Relaxed structures: Na2ThP2

Films of Na2ThP2 were cut with (11-20) or (10-11) faces. Each has the bulk's composition, and bare surfaces. Indices refer to the conventional cell of the ordered crystal (P-3m1). The in-plane lattice was held at the bulk's, and all atoms relaxed.

The (11-20) surface of Na2ThP2 (P-3m1), 10.9 Å film, relaxed in HSE06:
25
Lattice="7.3974 0 0 0 7.5632 0 0 0 21.7109" pbc="T T F"
Na 4.6 1.187 6.274
Na 2.798 6.376 6.274
P 1.488 1.441 6.513
P 5.91 6.123 6.513
Th 0 3.782 6.816
Th 0 0 8.541
Na 2.838 2.483 8.686
P 5.827 2.512 8.672
P 1.57 5.052 8.672
Na 4.559 5.081 8.686
Na 4.608 1.203 10.855
P 1.472 1.269 10.855
Th 0 3.782 10.855
P 5.926 6.295 10.855
Na 2.789 6.36 10.855
Na 2.838 2.483 13.025
P 5.827 2.512 13.039
P 1.57 5.052 13.039
Na 4.559 5.081 13.025
Th 0 0 13.17
Th 0 3.782 14.895
P 1.488 1.441 15.198
P 5.91 6.123 15.198
Na 4.6 1.187 15.437
Na 2.798 6.376 15.437

The (11-20) surface of Na2ThP2 (P-3m1), 10.9 Å film, relaxed in PBEsol:
25
Lattice="7.3146 0 0 0 7.5422 0 0 0 21.7109" pbc="T T F"
Na 4.565 1.194 6.293
Na 2.75 6.348 6.293
P 1.458 1.43 6.538
P 5.857 6.113 6.538
Th 0 3.771 6.81
Th 0 0 8.564
Na 2.803 2.477 8.697
P 5.781 2.508 8.682
P 1.534 5.034 8.682
Na 4.512 5.066 8.697
Na 4.564 1.205 10.855
P 1.432 1.26 10.855
Th 0 3.771 10.855
Na 2.751 6.337 10.855
P 5.882 6.282 10.855
Na 2.803 2.477 13.014
P 5.781 2.508 13.029
P 1.534 5.034 13.029
Na 4.512 5.066 13.014
Th 0 0 13.147
Th 0 3.771 14.901
P 1.458 1.43 15.173
P 5.857 6.113 15.173
Na 4.565 1.194 15.418
Na 2.75 6.348 15.418

The (11-20) surface of Na2ThP2 (P-3m1), 10.9 Å film, relaxed in r2SCAN:
25
Lattice="7.3809 0 0 0 7.5956 0 0 0 21.7109" pbc="T T F"
Na 4.577 1.202 6.266
Na 2.804 6.394 6.266
P 1.495 1.446 6.508
P 5.886 6.15 6.508
Th 0 3.798 6.786
Th 0 0 8.536
Na 2.836 2.499 8.683
P 5.811 2.524 8.659
P 1.57 5.071 8.659
Na 4.545 5.097 8.683
Na 4.597 1.211 10.855
P 1.476 1.276 10.855
Th 0 3.798 10.855
P 5.905 6.319 10.855
Na 2.784 6.384 10.855
Na 2.836 2.499 13.028
Na 4.545 5.097 13.028
P 5.811 2.524 13.052
P 1.57 5.071 13.052
Th 0 0 13.175
Th 0 3.798 14.925
P 1.495 1.446 15.202
P 5.886 6.15 15.202
Na 4.577 1.202 15.445
Na 2.804 6.394 15.445

The (10-11) surface of Na2ThP2 (P-3m1), 10.1 Å film, relaxed in HSE06:
15
Lattice="4.3666 0 0 -2.1833 8.3079 0 0 0 21.6464" pbc="T T F"
Na 0 6.549 6.242
P 2.183 8.204 7.037
Th 2.183 1.697 7.651
P 0 3.628 7.889
Na 2.183 5.424 8.308
Na 2.183 8.11 9.856
P 2.183 1.548 10.448
Th 0 3.492 10.823
P 2.183 5.436 11.198
Na 0 7.182 11.791
Na 2.183 1.56 13.338
P 0 3.356 13.757
Th 2.183 5.287 13.995
P 0 7.088 14.609
Na 0 0.435 15.404

The (10-11) surface of Na2ThP2 (P-3m1), 10.1 Å film, relaxed in PBEsol:
15
Lattice="4.3545 0 0 -2.1772 8.2295 0 0 0 21.6464" pbc="T T F"
Na 0 6.451 6.268
P 2.177 8.118 7.056
Th 2.177 1.668 7.651
P 0 3.56 7.91
Na 2.177 5.355 8.339
Na 2.177 8.041 9.861
P 2.177 1.551 10.438
Th 0 3.459 10.823
P 2.177 5.367 11.209
Na 0 7.107 11.785
Na 2.177 1.562 13.308
P 0 3.358 13.736
Th 2.177 5.25 13.995
P 0 7.03 14.591
Na 0 0.467 15.378

The (10-11) surface of Na2ThP2 (P-3m1), 10.1 Å film, relaxed in r2SCAN:
15
Lattice="4.3853 0 0 -2.1926 8.3006 0 0 0 21.6464" pbc="T T F"
Na 0 6.489 6.255
P 2.193 8.17 7.039
Th 2.193 1.679 7.626
P 0 3.621 7.879
Na 2.193 5.41 8.32
Na 2.193 8.101 9.859
P 2.193 1.541 10.44
Th 0 3.489 10.823
P 2.193 5.437 11.206
Na 0 7.177 11.788
Na 2.193 1.568 13.326
P 0 3.357 13.768
Th 2.193 5.299 14.02
P 0 7.108 14.607
Na 0 0.489 15.391
